Relaxed structures: BaSrZr2S6

Hydrostatic pressure was applied to BaSrZr2S6. The atoms and the lattice relaxed at each pressure.

BaSrZr2S6 (P-6m2), at 2 GPa, relaxed in PBE (VASP):
{"group": "P-6m2", "cell": {"a": 6.744, "c": 6.163}, "sites": [["Ba", "1c", "1/3", "2/3", 0], ["S", "3j", 0.3191, 0.1596, 0], ["S", "3k", 0.0137, 0.5069, 0.5], ["Sr", "1b", 0, 0, 0.5], ["Zr", "2i", "2/3", "1/3", 0.2499]]}

BaSrZr2S6 (P-6m2), at 4 GPa, relaxed in PBE (VASP):
{"group": "P-6m2", "cell": {"a": 6.66, "c": 6.096}, "sites": [["Ba", "1c", "1/3", "2/3", 0], ["S", "3j", 0.3152, 0.1576, 0], ["S", "3k", 0.0175, 0.5088, 0.5], ["Sr", "1b", 0, 0, 0.5], ["Zr", "2i", "2/3", "1/3", 0.2499]]}

BaSrZr2S6 (P-6m2), at 8 GPa, relaxed in PBE (VASP):
{"group": "P-6m2", "cell": {"a": 6.529, "c": 5.976}, "sites": [["Ba", "1c", "1/3", "2/3", 0], ["S", "3j", 0.3088, 0.1544, 0], ["S", "3k", 0.0237, 0.5119, 0.5], ["Sr", "1b", 0, 0, 0.5], ["Zr", "2i", "2/3", "1/3", 0.2499]]}
